Relaxed structures: Ag3Mn3VSe8

In Ag3Mn3VSe8, every Se atom was replaced by S or Te. Each began in the structure of Ag3Mn3VSe8, and the atoms and the lattice relaxed within its symmetry.

Ag3Mn3VS8 (R-3m), spin-polarized, unstable to distortion according to a learned potential, relaxed in r2SCAN:
{"group": "R-3m", "cell": {"a": 7.051, "c": 19.029}, "sites": [["Ag", "9d", 0, 0.5, 0.5], ["Mn", "9e", 0, 0.5, 0], ["S", "6c", 0, 0, 0.2597], ["S", "18h", 0.0025, 0.5012, 0.737], ["V", "3a", 0, 0, 0]]}

Ag3Mn3VTe8 (R-3m), spin-polarized, relaxed in r2SCAN:
{"group": "R-3m", "cell": {"a": 7.975, "c": 20.968}, "sites": [["Ag", "9d", 0, 0.5, 0.5], ["Mn", "9e", 0, 0.5, 0], ["Te", "6c", 0, 0, 0.2567], ["Te", "18h", 0.0051, 0.5025, 0.7429], ["V", "3a", 0, 0, 0]]}

Ag3Mn3VS8 (R-3m), held on the lattice of Ag3Mn3VSe8, spin-polarized, relaxed in PBEsol:
{"group": "R-3m", "cell": {"a": 7.234, "c": 19.65}, "sites": [["Ag", "9d", 0, 0.5, 0.5], ["Mn", "9e", 0, 0.5, 0], ["S", "6c", 0, 0, 0.2644], ["S", "18h", 0.0092, 0.5046, 0.7333], ["V", "3a", 0, 0, 0]]}

Ag3Mn3VS8 (R-3m), held on the lattice of Ag3Mn3VSe8, spin-polarized, relaxed in r2SCAN:
{"group": "R-3m", "cell": {"a": 7.415, "c": 19.761}, "sites": [["Ag", "9d", 0, 0.5, 0.5], ["Mn", "9e", 0, 0.5, 0], ["S", "6c", 0, 0, 0.2638], ["S", "18h", 0.0123, 0.5061, 0.7337], ["V", "3a", 0, 0, 0]]}
